Relaxed structures: ZrSi2

In ZrSi2, one Zr atom in 10 was replaced by Mn, Sr or Cd. All runs used one cell of 30 atoms, in which the atoms and the lattice relaxed.

ZrSi2 (C2/c), relaxed in HSE12s:
{"group": "C2/c", "cell": {"a": 3.682, "b": 14.743, "c": 3.652, "beta": 90.01}, "sites": [["Si", "4e", 0, 0.2504, 0.75], ["Si", "4e", 0, 0.4472, 0.25], ["Zr", "4e", 0, 0.1056, 0.25]]}

Mn substituting for Zr in ZrSi2 (C2/c), 1 in 10, spin-polarized, relaxed in r2SCAN:
30
Lattice="3.6803 0 7.3017 -7.3574 0 3.6493 -1.8401 -7.4051 -3.6508" pbc="T T T"
Si -3.747 -6.604 -0.875
Si -1.84 -3.704 -0.913
Zr -1.83 -5.863 0.901
Mn -5.518 -5.658 0.912
Si -3.683 -3.735 0.912
Si 0.001 -3.723 0.914
Si -1.843 -0.766 0.927
Si 0 -6.662 2.738
Si -7.289 -6.604 2.699
Si -3.746 -6.596 2.688
Si -5.523 -3.731 2.727
Si -1.833 -3.709 2.737
Zr -7.351 -1.582 2.734
Zr -3.685 -1.593 2.719
Zr 0 -1.568 2.738
Zr -1.848 -5.858 4.547
Si 1.844 -0.766 4.549
Zr -5.508 -5.858 4.578
Zr 1.831 -5.863 4.575
Si -3.678 -3.723 4.563
Si 0 -3.723 4.562
Si -5.492 -0.76 4.565
Si -1.865 -0.76 4.56
Si -3.611 -6.596 6.437
Si -5.523 -3.709 6.388
Si -1.833 -3.731 6.398
Zr -3.671 -1.593 6.406
Zr -0.006 -1.582 6.391
Si -3.673 -3.735 8.213
Si -1.838 -0.719 8.213

Mn substituting for Zr in ZrSi2 (C2/c), 1 in 10, spin-polarized, relaxed in PBEsol:
30
Lattice="3.6554 0 7.284 -7.3126 0 3.6429 -1.8277 -7.2114 -3.642" pbc="T T T"
Si -3.757 -6.366 -0.854
Si -1.828 -3.611 -0.91
Zr -1.808 -5.734 0.89
Mn -5.484 -5.506 0.911
Si -3.68 -3.656 0.908
Si 0.006 -3.626 0.911
Si -1.84 -0.78 0.927
Si 0 -6.454 2.732
Si -7.212 -6.366 2.676
Si -3.752 -6.354 2.654
Si -5.487 -3.664 2.71
Si -1.822 -3.619 2.726
Zr -7.296 -1.526 2.732
Zr -3.669 -1.542 2.713
Zr 0 -1.502 2.732
Zr -1.846 -5.728 4.517
Si -1.864 -0.781 4.547
Si 1.839 -0.78 4.536
Zr -5.467 -5.728 4.589
Zr 1.808 -5.734 4.573
Si -3.657 -3.628 4.553
Si -0.007 -3.626 4.552
Si -5.449 -0.781 4.559
Si -1.826 -3.664 6.396
Si -5.491 -3.619 6.38
Zr -3.644 -1.542 6.393
Zr -0.017 -1.526 6.374
Si -3.561 -6.354 6.452
Si -3.633 -3.656 8.198
Si -1.829 -0.716 8.195

Mn substituting for Zr in ZrSi2 (C2/c), 1 in 10, spin-polarized, relaxed in HSE06:
30
Lattice="3.681 0 7.2873 -7.3599 0 3.6426 -1.8405 -7.3614 -3.6437" pbc="T T T"
Si -3.723 -6.562 -0.887
Si -1.84 -3.676 -0.911
Zr -1.833 -5.824 0.906
Mn -5.52 -5.717 0.91
Si -3.679 -3.704 0.914
Si -0.001 -3.696 0.913
Si -1.839 -0.782 0.92
Si -7.318 -6.562 2.707
Si -3.723 -6.554 2.701
Si 0 -6.605 2.733
Si -5.525 -3.696 2.728
Si -1.833 -3.678 2.735
Zr -7.355 -1.567 2.727
Zr -3.685 -1.57 2.716
Zr 0 -1.553 2.733
Zr -1.844 -5.821 4.549
Si 1.839 -0.782 4.545
Zr -5.516 -5.821 4.558
Zr 1.834 -5.824 4.559
Si -3.68 -3.692 4.554
Si 0.001 -3.696 4.552
Si -5.502 -0.766 4.555
Si -1.857 -0.766 4.553
Si -3.636 -6.554 6.407
Si -5.527 -3.678 6.373
Si -1.834 -3.696 6.38
Zr -3.674 -1.57 6.391
Zr -0.004 -1.567 6.381
Si -3.681 -3.704 8.194
Si -1.839 -0.74 8.198

Mn substituting for Zr in ZrSi2 (C2/c), 1 in 10, spin-polarized, relaxed in HSE12s:
30
Lattice="3.6835 0 7.2844 -7.3649 0 3.6412 -1.8417 -7.3785 -3.6422" pbc="T T T"
Si -3.71 -6.592 -0.895
Si -1.841 -3.684 -0.911
Mn -5.524 -5.751 0.91
Zr -1.837 -5.833 0.909
Si -3.677 -3.704 0.915
Si -0.003 -3.703 0.912
Si -1.836 -0.78 0.917
Si -7.338 -6.592 2.715
Si -3.711 -6.584 2.711
Si 0 -6.623 2.732
Si -5.528 -3.694 2.73
Si -1.835 -3.684 2.736
Zr -7.363 -1.571 2.725
Zr -3.686 -1.57 2.717
Zr 0 -1.559 2.732
Zr -5.523 -5.831 4.548
Si 1.837 -0.78 4.546
Zr -1.841 -5.831 4.556
Zr 1.837 -5.833 4.554
Si -3.682 -3.698 4.552
Si 0.003 -3.703 4.551
Si -5.51 -0.762 4.552
Si -1.854 -0.762 4.552
Si -3.653 -6.584 6.393
Si -5.53 -3.684 6.368
Si -1.836 -3.694 6.374
Zr -3.678 -1.57 6.387
Zr -0.002 -1.571 6.379
Si -3.687 -3.704 8.189
Si -1.84 -0.745 8.194

Sr substituting for Zr in ZrSi2 (C2/c), 1 in 10, relaxed in r2SCAN:
30
Lattice="3.7202 0 7.3528 -7.4423 0 3.6774 -1.8601 -7.5958 -3.6764" pbc="T T T"
Si -3.645 -6.891 -0.952
Si -1.86 -3.782 -0.919
Sr -5.582 -5.988 0.92
Zr -1.859 -5.97 0.946
Si -0.011 -3.799 0.917
Si -3.659 -3.726 0.94
Si -1.836 -0.786 0.907
Zr -7.47 -1.614 2.749
Si -7.518 -6.891 2.792
Si -3.662 -6.906 2.815
Si 0 -6.83 2.757
Si -1.856 -3.774 2.771
Si -5.581 -3.709 2.813
Zr -3.705 -1.594 2.761
Zr 0 -1.641 2.757
Zr -5.602 -5.975 4.573
Zr -1.841 -5.975 4.619
Zr 1.858 -5.97 4.569
Si -3.721 -3.784 4.596
Si 0.01 -3.799 4.598
Si -5.63 -0.786 4.59
Si -1.813 -0.786 4.602
Si 1.835 -0.786 4.608
Si -3.781 -6.906 6.377
Si -5.587 -3.774 6.422
Si -1.861 -3.709 6.379
Zr -3.738 -1.594 6.432
Zr 0.027 -1.614 6.443
Si -3.784 -3.726 8.253
Si -1.861 -0.85 8.273

Sr substituting for Zr in ZrSi2 (C2/c), 1 in 10, relaxed in PBEsol:
30
Lattice="3.7083 0 7.333 -7.4163 0 3.6664 -1.8541 -7.4182 -3.6665" pbc="T T T"
Si -3.639 -6.685 -0.946
Si -1.854 -3.696 -0.917
Sr -5.562 -5.873 0.917
Zr -1.854 -5.851 0.943
Si -0.013 -3.71 0.914
Si -3.654 -3.647 0.935
Si -1.833 -0.803 0.909
Si 0 -6.635 2.75
Zr -7.442 -1.554 2.74
Zr 0 -1.58 2.75
Si -7.486 -6.685 2.779
Si -3.655 -6.696 2.803
Si -1.849 -3.688 2.765
Si -5.565 -3.631 2.798
Zr -3.693 -1.541 2.752
Zr -5.582 -5.854 4.561
Zr -1.834 -5.854 4.605
Zr 1.854 -5.851 4.557
Si -3.708 -3.699 4.583
Si 0.013 -3.71 4.586
Si -5.605 -0.807 4.576
Si -1.811 -0.807 4.59
Si 1.833 -0.803 4.59
Si -3.761 -6.696 6.363
Si -5.568 -3.688 6.401
Si -1.851 -3.631 6.369
Zr 0.026 -1.554 6.426
Zr -3.723 -1.541 6.414
Si -3.763 -3.647 8.231
Si -1.854 -0.855 8.25

Sr substituting for Zr in ZrSi2 (C2/c), 1 in 10, relaxed in HSE06:
30
Lattice="3.7133 0 7.3313 -7.4306 0 3.6677 -1.8567 -7.5241 -3.6657" pbc="T T T"
Si -3.644 -6.803 -0.948
Si -1.857 -3.746 -0.916
Sr -5.573 -5.943 0.918
Zr -1.857 -5.92 0.943
Si -0.013 -3.763 0.915
Si -3.659 -3.697 0.936
Si -1.834 -0.795 0.907
Si -0.001 -6.749 2.75
Zr -7.458 -1.594 2.742
Zr -0.001 -1.618 2.75
Si -7.501 -6.803 2.783
Si -3.661 -6.819 2.806
Si -5.575 -3.679 2.8
Si -1.853 -3.738 2.764
Zr -3.7 -1.576 2.751
Zr -5.593 -5.923 4.56
Zr -1.838 -5.923 4.607
Zr 1.856 -5.92 4.556
Si 0.012 -3.763 4.584
Si -3.716 -3.748 4.583
Si -5.617 -0.794 4.578
Si -1.815 -0.794 4.589
Si 1.833 -0.795 4.592
Si -3.77 -6.819 6.361
Si -5.579 -3.738 6.402
Si -1.857 -3.679 6.367
Zr -3.732 -1.576 6.416
Zr 0.026 -1.594 6.425
Si -3.773 -3.697 8.231
Si -1.859 -0.854 8.249

Sr substituting for Zr in ZrSi2 (C2/c), 1 in 10, relaxed in HSE12s:
30
Lattice="3.7125 0 7.3255 -7.429 0 3.6648 -1.8562 -7.5245 -3.6627" pbc="T T T"
Si -3.644 -6.807 -0.947
Si -1.857 -3.746 -0.915
Sr -5.571 -5.943 0.917
Zr -1.856 -5.92 0.943
Si -0.013 -3.763 0.914
Si -3.657 -3.697 0.936
Si -1.833 -0.792 0.906
Si -0.001 -6.752 2.747
Zr -7.456 -1.594 2.74
Zr -3.699 -1.575 2.749
Zr -0.001 -1.618 2.747
Si -7.499 -6.807 2.781
Si -3.662 -6.824 2.803
Si -5.573 -3.679 2.798
Si -1.852 -3.738 2.762
Zr -5.592 -5.923 4.557
Zr -1.838 -5.923 4.602
Zr 1.855 -5.92 4.552
Si 0.012 -3.763 4.581
Si -3.715 -3.748 4.58
Si -5.616 -0.792 4.574
Si -1.814 -0.792 4.585
Si 1.832 -0.792 4.589
Si -3.769 -6.824 6.356
Si -5.578 -3.738 6.397
Si -1.857 -3.679 6.361
Zr -3.731 -1.575 6.41
Zr 0.026 -1.594 6.42
Si -3.773 -3.697 8.224
Si -1.859 -0.851 8.242

Cd substituting for Zr in ZrSi2 (C2/c), 1 in 10, relaxed in r2SCAN:
30
Lattice="3.6958 0 7.3188 -7.3889 0 3.6581 -1.8479 -7.5538 -3.6594" pbc="T T T"
Si -3.702 -6.83 -0.903
Si -1.847 -3.787 -0.915
Zr -1.844 -5.968 0.917
Cd -5.542 -5.626 0.914
Si -0.017 -3.807 0.918
Si -3.599 -3.708 0.926
Si -1.834 -0.784 0.916
Si -7.381 -6.83 2.731
Si -3.705 -6.832 2.735
Si 0 -6.803 2.744
Zr -7.404 -1.627 2.741
Zr -3.687 -1.628 2.73
Zr 0 -1.64 2.744
Si -1.838 -3.787 2.761
Si -5.552 -3.698 2.836
Zr -5.543 -5.968 4.553
Zr -1.845 -5.968 4.594
Zr 1.845 -5.968 4.572
Si -3.694 -3.8 4.573
Si 0.017 -3.807 4.571
Si -5.541 -0.8 4.572
Si -1.847 -0.8 4.575
Si 1.834 -0.784 4.573
Si -1.836 -3.698 6.311
Si -3.683 -6.832 6.412
Si -5.55 -3.787 6.386
Zr -3.701 -1.628 6.417
Zr 0.016 -1.627 6.406
Si -3.79 -3.708 8.221
Si -1.846 -0.778 8.233

Cd substituting for Zr in ZrSi2 (C2/c), 1 in 10, relaxed in PBEsol:
30
Lattice="3.6894 0 7.3117 -7.3755 0 3.6542 -1.8447 -7.3562 -3.6559" pbc="T T T"
Si -3.681 -6.605 -0.907
Si -1.844 -3.682 -0.914
Zr -1.837 -5.824 0.921
Cd -5.532 -5.604 0.913
Si -0.017 -3.698 0.917
Si -3.608 -3.624 0.927
Si -1.834 -0.805 0.914
Si -7.383 -6.605 2.733
Si -3.687 -6.597 2.737
Si 0.001 -6.588 2.742
Zr -7.383 -1.562 2.733
Zr -3.683 -1.561 2.728
Zr 0.001 -1.562 2.742
Si -1.831 -3.68 2.763
Si -5.541 -3.62 2.808
Zr -5.538 -5.825 4.551
Zr -1.837 -5.825 4.587
Zr 1.838 -5.824 4.562
Si -3.687 -3.694 4.569
Si 0.018 -3.698 4.566
Si -5.534 -0.813 4.565
Si -1.841 -0.813 4.573
Si 1.835 -0.805 4.57
Si -1.834 -3.62 6.329
Si -3.688 -6.597 6.4
Si -5.544 -3.68 6.375
Zr -3.692 -1.561 6.409
Zr 0.009 -1.562 6.404
Si -3.767 -3.624 8.21
Si -1.843 -0.782 8.225

Cd substituting for Zr in ZrSi2 (C2/c), 1 in 10, relaxed in HSE06:
30
Lattice="3.6945 0 7.304 -7.3843 0 3.6496 -1.8473 -7.4769 -3.652" pbc="T T T"
Si -3.688 -6.74 -0.907
Si -1.847 -3.743 -0.913
Zr -1.842 -5.907 0.919
Cd -5.539 -5.642 0.911
Si -0.019 -3.764 0.915
Si -3.609 -3.677 0.928
Si -1.833 -0.797 0.913
Si -7.389 -6.74 2.73
Si -3.692 -6.74 2.738
Si 0.001 -6.715 2.739
Zr -7.398 -1.605 2.732
Zr -3.685 -1.601 2.725
Zr 0.001 -1.611 2.739
Si -5.547 -3.666 2.814
Si -1.835 -3.741 2.759
Zr -5.543 -5.906 4.539
Zr -1.84 -5.906 4.587
Zr 1.844 -5.907 4.558
Si -3.691 -3.756 4.563
Si 0.02 -3.764 4.562
Si -5.54 -0.804 4.56
Si -1.843 -0.804 4.567
Si 1.834 -0.797 4.565
Si -1.836 -3.666 6.313
Si -3.691 -6.74 6.389
Si -5.548 -3.741 6.368
Zr -3.698 -1.601 6.402
Zr 0.015 -1.605 6.395
Si -3.774 -3.677 8.199
Si -1.844 -0.789 8.215

Cd substituting for Zr in ZrSi2 (C2/c), 1 in 10, relaxed in HSE12s:
30
Lattice="3.6941 0 7.2983 -7.3837 0 3.6469 -1.847 -7.4762 -3.6491" pbc="T T T"
Si -3.687 -6.742 -0.908
Si -1.846 -3.742 -0.913
Zr -1.842 -5.906 0.918
Cd -5.538 -5.649 0.911
Si -0.018 -3.763 0.914
Si -3.608 -3.678 0.927
Si -1.833 -0.794 0.911
Si -7.389 -6.742 2.729
Si -3.691 -6.742 2.736
Si 0.001 -6.717 2.737
Zr -7.398 -1.604 2.729
Zr -3.685 -1.6 2.723
Zr 0.001 -1.61 2.737
Si -5.546 -3.666 2.811
Si -1.835 -3.74 2.757
Zr -5.542 -5.906 4.537
Zr -1.84 -5.906 4.583
Zr 1.843 -5.906 4.555
Si -3.691 -3.755 4.56
Si 0.02 -3.763 4.559
Si -5.54 -0.801 4.556
Si -1.843 -0.801 4.564
Si 1.834 -0.794 4.562
Si -1.836 -3.666 6.309
Si -3.692 -6.742 6.384
Si -5.547 -3.74 6.363
Zr -3.698 -1.6 6.397
Zr 0.015 -1.604 6.39
Si -3.774 -3.678 8.193
Si -1.844 -0.787 8.209
